Crystal record: Sr2Mn3F10 (C2/m)

The starting structure is that of Ba2Mg3F10 (C2/m), with Mg replaced by Mn, and Ba replaced by Sr.

Method
VASP relaxed the atoms and the lattice in PBE+U, with PBE PAW potentials (F, Mn_pv, Sr_sv), a 520 eV cutoff, Gaussian smearing of 0.05 eV, U = 3.9 eV on Mn d and 4×4×3 k-points along the computed cell's own vectors. r2SCAN was run once at that geometry, with no U, from the same starting spins. The spins are collinear and spin–orbit coupling is left out, so no moment has an orbital part. An atom's moment is the part within a sphere round it, so the atoms' moments needn't add up to the cell's. In a test, such moments on V to Ni lay typically 0.2 to 0.4 μB from measured ordered moments. In a test, a search of spin orders like the one below ended with antiparallel spins for three in four known antiferromagnets, and with parallel ones for seven in eight ferromagnets.

Computing times, on virtual CPUs of a shared Intel Xeon server
Method | k-points | Work | Runs | Total CPU time
PBE+U (VASP) | 4×4×3 | 1 cell of 30 atoms, relaxed | 6 | 15 h
r2SCAN (VASP) | 4×4×3 | 1 cell of 30 atoms, fixed geometry | 1 | 7.2 h
A total includes any relaxation, mostly from another method's geometry, and further runs for band edges, spin states, other properties or references, whose cells and meshes can differ.

A machine-learned potential finds that the relaxed structure, once disturbed, distorts and gains about 28 meV per atom or more. The PBE+U formation energy is against the pure elements, each relaxed by the same method but with no U on Mn. It includes the fitted corrections of Wang et al. (2021) that the Materials Project uses: −0.462 eV for each F and −1.668 eV for each Mn. In a test on known compounds, such values lay typically 0.05 eV per atom from measured enthalpies, and over 0.18 in one case of ten. It doesn't show whether the crystal is stable against other compounds.

Structure
The crystal is monoclinic (C2/m). Its 30-atom cell in JSON:
{"lattice_angstrom": [[9.2649, -3.1201, 0.1346], [9.2649, 3.1201, 0.1346], [-2.8308, 0.0, 7.4493]], "species": ["F", "F", "F", "F", "F", "F", "F", "F", "F", "F", "F", "F", "F", "F", "F", "F", "F", "F", "F", "F", "Mn", "Mn", "Mn", "Mn", "Mn", "Mn", "Sr", "Sr", "Sr", "Sr"], "fractional": [[0.1494, 0.6102, 0.917], [0.3898, 0.8506, 0.083], [0.8506, 0.3898, 0.083], [0.6102, 0.1494, 0.917], [0.0995, 0.5949, 0.5316], [0.4051, 0.9005, 0.4684], [0.9005, 0.4051, 0.4684], [0.5949, 0.0995, 0.5316], [0.9941, 0.9941, 0.8227], [0.0059, 0.0059, 0.1773], [0.8585, 0.8585, 0.263], [0.1415, 0.1415, 0.737], [0.7515, 0.7515, 0.7026], [0.2485, 0.2485, 0.2974], [0.5084, 0.5084, 0.8135], [0.4916, 0.4916, 0.1865], [0.2417, 0.7583, 0.5], [0.7583, 0.2417, 0.5], [0.0, 0.5, 0.0], [0.5, 0.0, 0.0], [0.9242, 0.9242, 0.5527], [0.0758, 0.0758, 0.4473], [0.8222, 0.8222, 0.9727], [0.1778, 0.1778, 0.0273], [0.2641, 0.7359, 0.0], [0.7359, 0.2641, 0.0], [0.7204, 0.7204, 0.3206], [0.2796, 0.2796, 0.6794], [0.6147, 0.6147, 0.6789], [0.3853, 0.3853, 0.3211]]}

Spin moments in μB, in the same order of atoms:
PBE+U: 0.00 0.04 0.00 −0.04 0.02 −0.02 −0.02 0.02 0.02 −0.02 0.00 0.00 −0.03 0.03 0.00 0.00 0.00 0.00 0.00 0.00 4.67 −4.67 −4.66 4.66 4.66 −4.66 0.00 0.00 0.00 0.00
r2SCAN: 0.00 0.06 0.00 −0.06 0.03 −0.03 −0.03 0.03 0.03 −0.03 0.00 0.00 −0.04 0.04 0.00 0.00 0.00 0.00 0.00 0.00 4.61 −4.61 −4.59 4.59 4.60 −4.60 0.00 0.00 0.00 0.00

Results
Net spin moment of the 30-atom cell: PBE+U gives 0.00 μB, r2SCAN gives 0.00 μB
Formation energy: PBE+U gives −3.398 eV/atom
Volume: PBE+U gives 14.44 Å³ per atom

In PBE+U the state given has antiparallel spins that cancel, and a gap at the computed k-points. Its spins started with sizes of 5 μB on Mn. The crystal was first relaxed from a start with parallel spins, and two other patterns of signs were then tried at that geometry. The lower lay 14 meV per atom of Mn below the first state, so it was relaxed in its turn and is the one given. The first had parallel spins, with a net moment of 30.00 μB for this cell. An order that wasn't tried may lie lower. The relaxation kept the symmetry of the atoms and their starting spins. Any distortions of under 0.02 Å were then averaged out.